Relaxed structures from a DFT study of In on Al's site in Al2O3 (R-3c)

They can include metastable forms and reference structures, such as a clean host or a free molecule. Learned potentials proposed many of the starting structures, and made any amorphous part.

A periodic cell (Al75InO114, charge -1, atomic moments summing to 0.8 μB), relaxed in r2SCAN:
190
Lattice="7.1392 9.6176 4.3319 11.8987 -1.3739 -4.3319 -4.7595 10.9915 -4.3319" pbc="T T T"
O 8.052 7.797 -7.597
O 5.106 9.736 -7.597
O 8.259 11.318 -7.597
In 7.139 9.616 -7.093
Al 7.151 6.837 -6.234
Al 4.725 10.996 -6.233
Al 9.541 11.017 -6.234
O 8.798 4.215 -5.403
O 6.211 5.476 -5.409
O 10.983 5.493 -5.42
O 8.806 6.73 -5.39
O 4.024 6.754 -5.414
O 1.646 8.35 -5.42
O 11.176 8.35 -5.414
O 3.805 9.616 -5.391
O 1.632 10.881 -5.403
O 11.189 10.883 -5.408
O 4.017 12.491 -5.409
O 8.805 12.504 -5.391
O 6.217 13.746 -5.414
O 10.987 13.754 -5.403
O 8.788 15.008 -5.42
O 6.408 8.264 -5.328
O 8.676 9.661 -5.328
O 6.333 10.926 -5.328
Al 7.143 4.122 -4.57
Al 11.904 4.143 -4.575
Al 0.017 8.227 -4.575
Al 4.758 8.237 -4.563
Al 9.525 8.245 -4.563
Al 2.378 12.361 -4.57
Al 7.134 12.369 -4.563
Al 11.897 12.368 -4.57
Al 9.497 16.48 -4.576
Al 7.139 9.617 -4.16
Al 11.891 1.439 -4.109
Al 4.761 5.492 -4.092
Al 9.517 5.496 -4.09
Al -2.319 9.59 -4.109
Al 2.381 9.618 -4.09
Al 11.9 9.62 -4.092
Al 4.756 13.739 -4.092
Al 9.519 13.737 -4.09
Al 11.845 17.821 -4.109
O 7.862 2.872 -3.25
O 12.633 2.915 -3.26
O 3.11 5.385 -3.256
O 12.627 5.405 -3.256
O 0.747 6.97 -3.256
O -1.411 8.21 -3.261
O 12.819 8.243 -3.256
O 5.489 15.222 -3.256
O 8.043 16.475 -3.256
O 10.196 17.725 -3.26
O 7.957 0.071 -3.228
O 10.24 1.263 -3.247
O 5.68 4.119 -3.249
O 10.438 4.128 -3.248
O 7.865 5.389 -3.244
O 5.473 6.962 -3.222
O 10.251 6.979 -3.246
O 3.298 8.24 -3.246
O 8.069 8.249 -3.237
O 0.736 9.505 -3.248
O 5.49 9.496 -3.237
O 10.271 9.501 -3.222
O -1.645 11.108 -3.247
O 3.114 11.102 -3.244
O 7.859 11.106 -3.237
O 12.63 11.102 -3.249
O 0.937 12.363 -3.25
O 5.673 12.387 -3.222
O 10.438 12.36 -3.244
O 3.107 13.63 -3.249
O 7.867 13.631 -3.246
O 12.618 13.615 -3.25
O -1.537 13.682 -3.228
O 14.997 15.098 -3.228
O 10.243 15.218 -3.249
O 12.823 16.478 -3.247
Al 14.289 2.748 -2.415
Al 4.754 2.755 -2.406
Al 9.516 2.75 -2.406
Al -2.384 6.86 -2.415
Al 2.387 6.87 -2.408
Al 7.138 6.88 -2.411
Al 11.894 6.875 -2.408
Al 0.004 10.992 -2.405
Al 4.769 10.986 -2.411
Al 9.509 10.985 -2.411
Al 14.274 10.982 -2.406
Al 2.389 15.114 -2.406
Al 7.136 15.106 -2.408
Al 11.897 15.108 -2.406
Al 9.513 19.243 -2.415
Al 4.755 0.004 -1.929
Al 2.389 4.14 -1.943
Al 7.138 4.13 -1.927
Al 11.898 4.126 -1.932
Al 0.004 8.24 -1.932
Al 4.766 8.245 -1.926
Al 9.514 8.247 -1.926
Al 14.258 8.241 -1.943
Al 2.388 12.361 -1.927
Al 7.138 12.358 -1.926
Al 11.891 12.359 -1.927
Al 16.656 12.358 -1.929
Al 0.007 16.488 -1.929
Al 4.771 16.469 -1.943
Al 9.514 16.484 -1.932
O 4.041 1.496 -1.087
O 1.471 2.779 -1.135
O 6.224 2.751 -1.083
O -0.727 4.025 -1.086
O 4.04 4.025 -1.096
O 8.788 4.017 -1.086
O 1.655 5.617 -1.089
O 6.415 5.613 -1.08
O 11.167 5.607 -1.091
O 15.915 5.6 -1.086
O 3.839 6.874 -1.081
O 8.597 6.873 -1.081
O 13.345 6.868 -1.089
O 1.652 8.133 -1.091
O 6.412 8.132 -1.072
O 11.164 8.13 -1.081
O 15.895 8.127 -1.135
O 4.034 9.726 -1.081
O 8.788 9.73 -1.072
O 13.532 9.729 -1.096
O 1.465 10.989 -1.087
O 6.216 10.988 -1.073
O 10.969 10.991 -1.08
O 15.721 10.994 -1.087
O 4.034 12.247 -1.08
O 8.786 12.251 -1.08
O 13.543 12.258 -1.083
O 1.651 13.842 -1.083
O 6.414 13.846 -1.081
O 11.164 13.845 -1.086
O 3.845 15.097 -1.096
O 8.598 15.11 -1.091
O 1.656 16.361 -1.087
O 6.417 16.366 -1.089
O 4.052 17.945 -1.135
O 6.229 19.225 -1.086
Al 2.409 1.429 -0.24
Al 4.763 5.503 -0.243
Al 9.519 5.498 -0.249
Al 2.383 9.615 -0.249
Al 7.139 9.617 -0.228
Al 11.89 9.616 -0.243
Al 16.595 9.614 -0.24
Al 4.765 13.732 -0.243
Al 9.516 13.737 -0.249
Al 2.414 17.807 -0.24
Al 4.799 2.765 0.24
Al 2.381 6.871 0.235
Al 7.142 6.87 0.244
Al 11.896 6.869 0.235
Al 4.758 10.987 0.243
Al 9.516 10.993 0.243
Al 14.243 11.016 0.24
Al 2.375 15.069 0.24
Al 7.14 15.11 0.235
O 5.511 4.25 1.077
O 3.309 5.504 1.081
O 8.066 5.489 1.073
O 5.49 6.767 1.086
O 10.254 6.754 1.068
O 3.102 8.35 1.068
O 7.864 8.356 1.092
O 12.616 8.356 1.081
O 5.685 9.619 1.092
O 10.432 9.614 1.086
O 3.101 10.878 1.073
O 7.868 10.875 1.093
O 12.6 10.89 1.077
O 5.496 12.47 1.086
O 10.251 12.483 1.073
O 3.306 13.71 1.077
O 8.061 13.746 1.068
O 5.492 14.991 1.081
Al 9.516 8.229 1.918
Al 4.748 8.252 1.918
Al 7.153 12.37 1.918
Al 7.139 9.617 2.443
O 6.213 8.229 3.271
O 8.804 9.51 3.271
O 6.4 11.112 3.271

A periodic cell (Al31InO48), relaxed in HSE06:
80
Lattice="-4.7595 -8.2436 0 -9.5189 0 0 -4.7595 -2.7479 -8.6638" pbc="T T T"
Al -9.524 -8.192 -8.451
Al -11.854 -4.141 -8.45
Al -7.181 -4.149 -8.451
Al -14.279 -8.242 -8.419
O -13.402 -9.598 -7.571
O -8.491 -9.439 -7.623
O -11.164 -8.367 -7.574
O -15.892 -8.324 -7.571
O -13.545 -6.803 -7.571
O -8.782 -6.731 -7.591
O -10.962 -5.514 -7.591
O -6.208 -5.482 -7.574
O -13.45 -4.413 -7.622
O -8.816 -4.235 -7.591
O -11.187 -2.631 -7.574
O -6.618 -2.63 -7.623
In -4.761 -2.746 -6.895
Al -11.893 -6.874 -6.741
Al -7.139 -6.86 -6.74
Al -9.528 -2.75 -6.741
Al -9.52 -5.494 -6.259
Al -16.617 -9.579 -6.241
Al -11.953 -9.599 -6.241
Al -14.268 -5.549 -6.241
O -14.992 -9.727 -5.4
O -12.639 -8.119 -5.401
O -7.871 -8.12 -5.405
O -15.208 -6.884 -5.401
O -10.443 -6.867 -5.417
O -12.618 -5.613 -5.405
O -7.87 -5.609 -5.417
O -10.248 -4.01 -5.417
O -8.072 -2.753 -5.405
O -10.322 -9.695 -5.342
O -5.483 -4.091 -5.343
O -12.755 -2.7 -5.343
Al -14.279 -8.242 -4.559
Al -9.528 -8.233 -4.565
Al -11.889 -4.119 -4.565
Al -7.144 -4.132 -4.566
Al -11.9 -6.863 -4.087
Al -7.144 -6.871 -4.087
Al -9.515 -2.748 -4.087
Al -4.761 -2.746 -4.093
O -8.8 -6.976 -3.254
O -11.164 -5.375 -3.255
O -8.596 -4.13 -3.255
O -10.991 -8.227 -3.223
O -6.215 -8.243 -3.241
O -13.552 -6.981 -3.241
O -6.419 -5.401 -3.223
O -3.826 -4.112 -3.246
O -11.15 -2.853 -3.223
O -6.41 -2.872 -3.246
O -8.792 -1.257 -3.241
O -4.045 -1.253 -3.246
Al -9.52 -5.495 -2.409
Al -4.748 -5.491 -2.419
Al -7.143 -1.386 -2.419
Al -2.391 -1.364 -2.419
Al -14.28 -8.242 -1.919
Al -9.533 -8.24 -1.935
Al -11.892 -4.11 -1.935
Al -7.136 -4.133 -1.935
O -12.638 -8.355 -1.054
O -7.89 -8.359 -1.119
O -10.25 -6.753 -1.087
O -5.485 -6.767 -1.054
O -12.814 -5.475 -1.119
O -8.066 -5.498 -1.087
O -10.244 -4.235 -1.087
O -5.484 -4.234 -1.086
O -7.857 -2.652 -1.119
O -3.112 -2.631 -1.086
O -10.437 -1.364 -1.054
O -5.686 -1.376 -1.086
Al -7.175 -6.874 -0.253
Al -11.888 -6.836 -0.253
Al -9.498 -2.774 -0.253
Al -4.761 -2.747 -0.242

A periodic cell (Al31InO48, charge -1, net moment 1 μB), relaxed in HSE06:
80
Lattice="-4.7595 -8.2436 0 -9.5189 0 0 -4.7595 -2.7479 -8.6638" pbc="T T T"
Al -14.273 -8.246 -8.422
Al -9.523 -8.182 -8.44
Al -7.184 -4.162 -8.441
Al -11.838 -4.146 -8.439
O -13.431 -9.58 -7.56
O -8.4 -9.289 -7.595
O -11.166 -8.37 -7.572
O -15.848 -8.302 -7.559
O -13.537 -6.852 -7.56
O -8.767 -6.715 -7.589
O -10.942 -5.532 -7.59
O -6.199 -5.491 -7.573
O -13.358 -4.562 -7.593
O -8.831 -4.24 -7.588
O -11.175 -2.629 -7.575
O -6.785 -2.634 -7.596
In -4.751 -2.75 -7.093
Al -11.895 -6.881 -6.738
Al -7.123 -6.866 -6.737
Al -9.523 -2.74 -6.738
Al -9.514 -5.498 -6.259
Al -16.631 -9.59 -6.23
Al -11.93 -9.616 -6.228
Al -14.257 -5.53 -6.23
O -14.995 -9.726 -5.385
O -12.629 -8.131 -5.386
O -7.849 -8.109 -5.384
O -15.194 -6.88 -5.385
O -10.431 -6.874 -5.414
O -12.605 -5.634 -5.383
O -7.863 -5.605 -5.413
O -10.244 -4.015 -5.414
O -8.086 -2.753 -5.384
O -10.317 -9.687 -5.334
O -5.484 -4.102 -5.332
O -12.738 -2.705 -5.33
Al -9.519 -8.244 -4.569
Al -11.888 -4.119 -4.569
Al -7.131 -4.129 -4.568
Al -14.272 -8.246 -4.545
Al -4.754 -2.749 -4.172
Al -11.893 -6.869 -4.082
Al -7.136 -6.872 -4.081
Al -9.512 -2.749 -4.081
O -8.796 -6.975 -3.254
O -11.153 -5.379 -3.255
O -8.592 -4.136 -3.254
O -3.82 -4.111 -3.252
O -6.399 -2.874 -3.252
O -4.04 -1.26 -3.253
O -10.985 -8.227 -3.215
O -6.207 -8.242 -3.229
O -13.544 -6.986 -3.227
O -6.414 -5.405 -3.215
O -11.141 -2.859 -3.213
O -8.788 -1.26 -3.227
Al -9.514 -5.497 -2.407
Al -4.738 -5.486 -2.418
Al -7.133 -1.395 -2.418
Al -2.39 -1.366 -2.418
Al -14.273 -8.246 -1.883
Al -9.53 -8.246 -1.943
Al -11.884 -4.111 -1.942
Al -7.125 -4.137 -1.944
O -12.613 -8.354 -1.054
O -7.891 -8.362 -1.133
O -10.242 -6.756 -1.093
O -5.488 -6.755 -1.054
O -12.805 -5.472 -1.132
O -8.061 -5.499 -1.092
O -10.235 -4.237 -1.091
O -5.477 -4.229 -1.088
O -7.846 -2.661 -1.134
O -3.11 -2.637 -1.088
O -10.439 -1.384 -1.053
O -5.675 -1.384 -1.085
Al -7.189 -6.879 -0.243
Al -11.871 -6.819 -0.24
Al -9.478 -2.791 -0.239
Al -4.753 -2.75 -0.238

A periodic cell (Al31InO48, charge -2), relaxed in HSE06:
80
Lattice="-4.7595 -8.2436 0 -9.5189 0 0 -4.7595 -2.7479 -8.6638" pbc="T T T"
Al -14.278 -8.245 -8.442
Al -9.529 -8.183 -8.44
Al -7.188 -4.161 -8.44
Al -11.843 -4.142 -8.438
O -13.469 -9.556 -7.567
O -8.348 -9.177 -7.583
O -11.177 -8.366 -7.584
O -15.818 -8.283 -7.568
O -13.545 -6.891 -7.567
O -8.77 -6.697 -7.602
O -10.935 -5.543 -7.602
O -6.202 -5.496 -7.585
O -13.296 -4.664 -7.583
O -8.851 -4.244 -7.601
O -11.176 -2.622 -7.585
O -6.912 -2.641 -7.585
In -4.757 -2.747 -7.305
Al -11.915 -6.877 -6.752
Al -7.124 -6.88 -6.752
Al -9.517 -2.73 -6.752
Al -9.519 -5.496 -6.276
Al -16.66 -9.601 -6.233
Al -11.912 -9.63 -6.234
Al -14.261 -5.503 -6.235
O -15.008 -9.725 -5.389
O -12.631 -8.138 -5.389
O -7.848 -8.099 -5.377
O -15.195 -6.871 -5.389
O -10.434 -6.872 -5.425
O -12.607 -5.642 -5.376
O -7.87 -5.602 -5.425
O -10.252 -4.017 -5.425
O -8.101 -2.749 -5.377
O -10.332 -9.67 -5.32
O -5.497 -4.117 -5.319
O -12.725 -2.702 -5.316
Al -14.278 -8.244 -4.552
Al -9.524 -8.245 -4.579
Al -11.895 -4.116 -4.578
Al -7.135 -4.128 -4.578
Al -4.76 -2.749 -4.239
Al -11.9 -6.872 -4.092
Al -7.138 -6.87 -4.092
Al -9.52 -2.747 -4.093
O -8.801 -6.969 -3.265
O -11.154 -5.38 -3.266
O -8.601 -4.138 -3.266
O -3.826 -4.109 -3.263
O -6.404 -2.874 -3.263
O -4.047 -1.259 -3.264
O -10.987 -8.22 -3.22
O -6.211 -8.241 -3.236
O -13.55 -6.986 -3.235
O -6.428 -5.405 -3.221
O -11.141 -2.865 -3.219
O -8.796 -1.258 -3.236
Al -9.519 -5.496 -2.417
Al -4.745 -5.482 -2.432
Al -7.136 -1.394 -2.432
Al -2.398 -1.368 -2.432
Al -9.536 -8.248 -1.958
Al -11.891 -4.107 -1.957
Al -7.128 -4.136 -1.957
Al -14.278 -8.245 -1.864
O -7.899 -8.36 -1.157
O -12.809 -5.468 -1.157
O -7.85 -2.662 -1.159
O -12.588 -8.349 -1.089
O -10.249 -6.754 -1.108
O -5.512 -6.73 -1.089
O -8.066 -5.502 -1.107
O -10.239 -4.235 -1.106
O -5.482 -4.225 -1.097
O -3.119 -2.637 -1.097
O -10.457 -1.411 -1.089
O -5.678 -1.385 -1.095
Al -7.209 -6.885 -0.236
Al -11.875 -6.801 -0.235
Al -9.47 -2.8 -0.234
Al -4.759 -2.748 -0.246

A periodic cell (Al31InO48, charge +1, net moment 1 μB), relaxed in HSE06:
80
Lattice="-4.7595 -8.2436 0 -9.5189 0 0 -4.7595 -2.7479 -8.6638" pbc="T T T"
Al -7.197 -4.155 -8.461
Al -14.276 -8.231 -8.427
Al -9.53 -8.189 -8.45
Al -11.851 -4.141 -8.446
O -13.41 -9.591 -7.574
O -8.483 -9.447 -7.609
O -11.164 -8.376 -7.57
O -15.894 -8.297 -7.592
O -13.544 -6.785 -7.575
O -8.781 -6.731 -7.595
O -10.964 -5.515 -7.591
O -6.2 -5.46 -7.573
O -13.439 -4.387 -7.587
O -8.822 -4.239 -7.597
O -11.192 -2.624 -7.564
O -6.647 -2.632 -7.636
In -4.807 -2.728 -6.919
Al -11.887 -6.876 -6.746
Al -7.138 -6.83 -6.747
Al -9.521 -2.757 -6.749
Al -16.563 -9.505 -6.309
Al -9.521 -5.501 -6.265
Al -11.967 -9.591 -6.245
Al -14.259 -5.548 -6.236
O -14.988 -9.721 -5.414
O -12.642 -8.119 -5.4
O -7.862 -8.123 -5.415
O -15.208 -6.877 -5.405
O -10.443 -6.874 -5.417
O -12.613 -5.619 -5.402
O -7.866 -5.607 -5.423
O -10.241 -4.019 -5.414
O -8.068 -2.755 -5.412
O -10.306 -9.717 -5.348
O -5.451 -4.067 -5.334
O -12.652 -2.681 -5.268
Al -14.284 -8.237 -4.557
Al -9.52 -8.238 -4.577
Al -7.155 -4.138 -4.564
Al -11.839 -4.212 -4.525
Al -11.902 -6.896 -4.084
Al -7.145 -6.873 -4.089
Al -9.501 -2.743 -4.106
Al -4.817 -2.767 -4.039
O -8.801 -6.988 -3.259
O -8.608 -4.128 -3.257
O -11.181 -2.844 -3.274
O -4.037 -1.281 -3.276
O -10.986 -8.248 -3.229
O -6.219 -8.243 -3.246
O -13.554 -6.986 -3.239
O -11.168 -5.397 -3.24
O -6.423 -5.396 -3.232
O -3.825 -4.121 -3.247
O -6.438 -2.874 -3.234
O -8.801 -1.26 -3.244
Al -9.516 -5.5 -2.412
Al -4.76 -5.499 -2.418
Al -7.16 -1.383 -2.408
Al -2.398 -1.35 -2.416
Al -14.287 -8.243 -1.924
Al -9.545 -8.236 -1.936
Al -11.912 -4.121 -1.912
Al -7.148 -4.129 -1.927
O -12.645 -8.358 -1.053
O -7.902 -8.363 -1.129
O -10.255 -6.75 -1.09
O -12.828 -5.484 -1.111
O -8.075 -5.495 -1.089
O -10.254 -4.223 -1.101
O -5.491 -4.236 -1.09
O -7.866 -2.645 -1.103
O -3.117 -2.634 -1.095
O -10.444 -1.366 -1.061
O -5.689 -1.375 -1.089
O -5.49 -6.772 -1.048
Al -7.186 -6.873 -0.265
Al -11.892 -6.843 -0.279
Al -9.507 -2.767 -0.253
Al -4.77 -2.749 -0.245

A periodic cell (Al31InO48, charge +2), relaxed in HSE06:
80
Lattice="-4.7595 -8.2436 0 -9.5189 0 0 -4.7595 -2.7479 -8.6638" pbc="T T T"
Al -9.523 -8.177 -8.462
Al -7.208 -4.151 -8.49
Al -14.268 -8.204 -8.422
Al -11.714 -4.065 -8.435
O -11.055 -2.536 -7.665
O -13.414 -9.536 -7.558
O -8.457 -9.445 -7.646
O -11.158 -8.372 -7.557
O -15.882 -8.247 -7.61
O -8.754 -6.728 -7.609
O -13.54 -6.628 -7.565
O -10.944 -5.508 -7.588
O -6.113 -5.383 -7.556
O -8.81 -4.246 -7.607
O -6.758 -2.625 -7.647
In -4.949 -2.612 -6.986
O -12.972 -3.975 -6.934
Al -11.876 -6.862 -6.725
Al -7.125 -6.817 -6.739
Al -9.486 -2.754 -6.747
Al -16.527 -9.513 -6.395
Al -9.511 -5.516 -6.269
Al -12.015 -9.568 -6.225
Al -14.275 -5.547 -6.104
O -12.616 -3.095 -5.791
O -15.018 -9.743 -5.409
O -7.854 -8.18 -5.436
O -12.669 -8.129 -5.388
O -15.219 -6.896 -5.383
O -10.436 -6.895 -5.423
O -7.863 -5.632 -5.426
O -10.214 -4.048 -5.415
O -8.085 -2.751 -5.399
O -10.326 -9.731 -5.337
O -12.616 -5.697 -5.329
O -5.513 -4.047 -5.327
Al -9.509 -8.255 -4.595
Al -14.302 -8.269 -4.535
Al -11.811 -4.257 -4.528
Al -7.199 -4.157 -4.55
Al -11.913 -6.928 -4.065
Al -7.147 -6.896 -4.081
Al -9.529 -2.759 -4.098
Al -4.914 -2.795 -4.017
O -8.799 -7.011 -3.271
O -3.845 -4.115 -3.294
O -11.199 -2.873 -3.291
O -4.039 -1.331 -3.341
O -10.994 -8.267 -3.22
O -6.229 -8.265 -3.233
O -13.57 -7.009 -3.213
O -11.173 -5.42 -3.238
O -6.442 -5.404 -3.221
O -8.623 -4.132 -3.232
O -6.495 -2.874 -3.189
O -8.821 -1.277 -3.218
Al -2.428 -1.38 -2.468
Al -9.523 -5.524 -2.425
Al -4.775 -5.503 -2.425
Al -7.186 -1.368 -2.383
Al -9.544 -8.241 -1.956
Al -11.924 -4.125 -1.957
Al -14.298 -8.239 -1.91
Al -7.161 -4.112 -1.898
O -7.901 -8.372 -1.159
O -10.235 -6.741 -1.123
O -12.838 -5.473 -1.14
O -8.087 -5.462 -1.065
O -10.279 -4.252 -1.115
O -5.494 -4.229 -1.092
O -3.095 -2.639 -1.111
O -5.665 -1.391 -1.109
O -12.644 -8.363 -1.011
O -5.505 -6.775 -1.029
O -7.894 -2.591 -0.989
O -10.402 -1.348 -0.991
Al -7.211 -6.858 -0.277
Al -11.872 -6.815 -0.33
Al -9.581 -2.838 -0.33
Al -4.745 -2.76 -0.249

A periodic cell (Al31InO48, charge +1, net moment 1 μB), relaxed in HSE06:
80
Lattice="-4.7595 -8.2436 0 -9.5189 0 0 -4.7595 -2.7479 -8.6638" pbc="T T T"
Al -14.294 -8.257 -8.467
Al -9.524 -8.191 -8.454
Al -11.812 -4.147 -8.478
Al -7.191 -4.145 -8.452
O -13.395 -9.574 -7.567
O -8.484 -9.451 -7.629
O -11.163 -8.358 -7.569
O -15.883 -8.318 -7.574
O -8.781 -6.733 -7.59
O -10.955 -5.51 -7.59
O -6.195 -5.484 -7.575
O -13.434 -4.485 -7.634
O -8.814 -4.229 -7.59
O -11.183 -2.636 -7.582
O -6.614 -2.629 -7.628
O -13.521 -6.753 -7.532
In -4.76 -2.755 -6.861
Al -11.839 -6.86 -6.705
Al -7.148 -6.86 -6.739
Al -9.53 -2.75 -6.733
Al -9.508 -5.484 -6.256
Al -16.609 -9.578 -6.244
Al -11.961 -9.589 -6.246
Al -14.302 -5.559 -6.176
O -14.992 -9.727 -5.404
O -12.644 -8.105 -5.408
O -7.873 -8.125 -5.414
O -15.214 -6.897 -5.393
O -10.436 -6.857 -5.407
O -12.624 -5.606 -5.401
O -7.862 -5.609 -5.418
O -10.245 -4.009 -5.415
O -8.072 -2.747 -5.41
O -10.325 -9.692 -5.343
O -5.488 -4.095 -5.333
O -12.752 -2.71 -5.347
Al -9.52 -8.229 -4.563
Al -11.88 -4.123 -4.559
Al -7.156 -4.128 -4.559
Al -14.282 -8.25 -4.55
Al -11.903 -6.863 -4.073
Al -7.145 -6.873 -4.084
Al -9.519 -2.747 -4.091
Al -4.761 -2.749 -4.065
O -8.799 -6.98 -3.256
O -11.168 -5.375 -3.253
O -8.6 -4.126 -3.256
O -10.994 -8.233 -3.231
O -6.217 -8.243 -3.241
O -13.555 -6.981 -3.237
O -6.422 -5.4 -3.224
O -3.83 -4.113 -3.241
O -11.155 -2.853 -3.224
O -6.413 -2.871 -3.245
O -8.796 -1.257 -3.244
O -4.044 -1.255 -3.247
Al -9.521 -5.497 -2.431
Al -4.754 -5.491 -2.413
Al -7.148 -1.388 -2.43
Al -2.393 -1.361 -2.422
Al -14.283 -8.234 -1.926
Al -9.528 -8.245 -1.938
Al -11.904 -4.116 -1.938
Al -7.135 -4.133 -1.937
O -7.891 -8.352 -1.112
O -10.254 -6.758 -1.097
O -5.485 -6.763 -1.057
O -12.815 -5.481 -1.112
O -8.076 -5.487 -1.079
O -10.247 -4.24 -1.087
O -5.487 -4.232 -1.087
O -7.871 -2.657 -1.117
O -3.106 -2.633 -1.085
O -10.445 -1.351 -1.06
O -5.678 -1.386 -1.096
O -12.643 -8.372 -1.046
Al -7.165 -6.864 -0.263
Al -11.889 -6.847 -0.263
Al -9.547 -2.752 -0.325
Al -4.75 -2.756 -0.243

A periodic cell (Al31InO48, charge +2), relaxed in DD-RSH-CAM:
80
Lattice="-4.7595 -8.2436 0 -9.5189 0 0 -4.7595 -2.7479 -8.6638" pbc="T T T"
Al -9.518 -8.177 -8.463
Al -7.201 -4.143 -8.491
Al -14.266 -8.206 -8.424
Al -11.71 -4.063 -8.433
O -8.453 -9.445 -7.653
O -6.743 -2.619 -7.657
O -11.051 -2.534 -7.664
O -13.41 -9.538 -7.561
O -11.158 -8.37 -7.557
O -15.876 -8.247 -7.607
O -8.755 -6.725 -7.607
O -13.538 -6.629 -7.565
O -10.938 -5.504 -7.584
O -6.111 -5.386 -7.558
O -8.804 -4.247 -7.607
In -4.953 -2.602 -6.965
O -12.968 -3.967 -6.941
Al -11.874 -6.859 -6.725
Al -7.125 -6.817 -6.738
Al -9.482 -2.755 -6.75
Al -16.519 -9.504 -6.405
Al -9.509 -5.515 -6.269
Al -12.023 -9.564 -6.229
Al -14.277 -5.552 -6.101
O -12.605 -3.114 -5.808
O -15.017 -9.743 -5.413
O -7.854 -8.179 -5.438
O -12.669 -8.129 -5.385
O -15.221 -6.895 -5.379
O -10.438 -6.894 -5.423
O -7.862 -5.635 -5.427
O -10.211 -4.047 -5.414
O -8.086 -2.751 -5.401
O -10.332 -9.727 -5.325
O -12.616 -5.698 -5.332
O -5.51 -4.046 -5.316
Al -9.511 -8.254 -4.591
Al -14.303 -8.271 -4.533
Al -11.811 -4.26 -4.534
Al -7.201 -4.161 -4.549
Al -11.917 -6.928 -4.067
Al -7.147 -6.896 -4.08
Al -9.53 -2.759 -4.1
Al -4.926 -2.796 -3.995
O -8.802 -7.015 -3.272
O -3.847 -4.113 -3.291
O -11.201 -2.875 -3.295
O -4.046 -1.33 -3.335
O -10.996 -8.263 -3.214
O -6.23 -8.268 -3.236
O -13.574 -7.012 -3.213
O -11.175 -5.415 -3.243
O -6.443 -5.403 -3.219
O -8.622 -4.135 -3.237
O -6.502 -2.877 -3.179
O -8.823 -1.276 -3.219
Al -2.433 -1.381 -2.47
Al -9.526 -5.524 -2.426
Al -4.774 -5.505 -2.424
Al -7.191 -1.367 -2.379
Al -9.548 -8.238 -1.951
Al -11.926 -4.123 -1.959
Al -14.302 -8.242 -1.909
Al -7.162 -4.116 -1.895
O -7.903 -8.374 -1.161
O -10.24 -6.736 -1.124
O -12.837 -5.472 -1.143
O -8.087 -5.468 -1.065
O -10.28 -4.255 -1.118
O -5.492 -4.231 -1.087
O -3.093 -2.635 -1.109
O -5.668 -1.389 -1.103
O -12.641 -8.365 -1.016
O -5.502 -6.77 -1.036
O -7.898 -2.59 -0.991
O -10.402 -1.355 -0.997
Al -7.205 -6.861 -0.277
Al -11.877 -6.817 -0.333
Al -9.585 -2.845 -0.334
Al -4.742 -2.759 -0.245

A periodic cell (Al31InO48, charge +1, net moment 1 μB), relaxed in DD-RSH-CAM:
80
Lattice="-4.7595 -8.2436 0 -9.5189 0 0 -4.7595 -2.7479 -8.6638" pbc="T T T"
Al -14.32 -8.32 -8.496
Al -9.517 -8.192 -8.453
Al -11.853 -4.171 -8.45
Al -7.217 -4.132 -8.454
O -13.401 -9.595 -7.582
O -8.489 -9.453 -7.635
O -11.145 -8.37 -7.558
O -15.883 -8.33 -7.579
O -8.777 -6.727 -7.591
O -10.96 -5.528 -7.579
O -6.182 -5.491 -7.609
O -13.468 -4.527 -7.636
O -8.826 -4.232 -7.587
O -11.201 -2.646 -7.578
O -6.61 -2.63 -7.634
O -13.488 -6.925 -7.403
In -4.746 -2.768 -6.891
Al -7.127 -6.861 -6.756
Al -11.755 -6.889 -6.653
Al -9.536 -2.744 -6.736
Al -9.484 -5.473 -6.254
Al -16.618 -9.58 -6.245
Al -11.94 -9.61 -6.246
Al -14.269 -5.517 -6.176
O -14.99 -9.725 -5.41
O -12.631 -8.108 -5.415
O -7.857 -8.115 -5.414
O -15.191 -6.88 -5.416
O -10.409 -6.853 -5.391
O -12.601 -5.61 -5.385
O -7.844 -5.601 -5.425
O -10.239 -4.004 -5.41
O -8.071 -2.746 -5.41
O -10.313 -9.694 -5.344
O -5.486 -4.078 -5.333
O -12.755 -2.709 -5.35
Al -14.282 -8.245 -4.563
Al -9.51 -8.236 -4.562
Al -11.879 -4.106 -4.554
Al -7.147 -4.12 -4.556
Al -7.144 -6.863 -4.098
Al -9.515 -2.741 -4.095
Al -4.764 -2.739 -4.086
Al -11.902 -6.847 -4.045
O -6.214 -8.229 -3.259
O -8.797 -6.975 -3.259
O -8.597 -4.124 -3.257
O -10.995 -8.224 -3.221
O -13.557 -6.973 -3.242
O -11.161 -5.361 -3.239
O -6.422 -5.393 -3.226
O -3.825 -4.104 -3.242
O -6.418 -2.867 -3.238
O -11.149 -2.848 -3.217
O -8.797 -1.25 -3.246
O -4.052 -1.246 -3.246
Al -9.509 -5.493 -2.447
Al -4.754 -5.475 -2.414
Al -7.15 -1.382 -2.422
Al -2.401 -1.345 -2.432
Al -14.287 -8.207 -1.946
Al -9.545 -8.248 -1.939
Al -11.903 -4.108 -1.931
Al -7.14 -4.135 -1.936
O -7.908 -8.351 -1.117
O -10.271 -6.76 -1.098
O -5.49 -6.754 -1.062
O -12.818 -5.477 -1.117
O -8.084 -5.492 -1.074
O -10.232 -4.227 -1.062
O -5.491 -4.233 -1.083
O -7.897 -2.678 -1.098
O -3.111 -2.622 -1.084
O -5.704 -1.392 -1.088
O -10.478 -1.308 -1.092
O -12.662 -8.379 -1.049
Al -9.6 -2.669 -0.381
Al -11.914 -6.862 -0.261
Al -7.168 -6.872 -0.258
Al -4.763 -2.755 -0.244
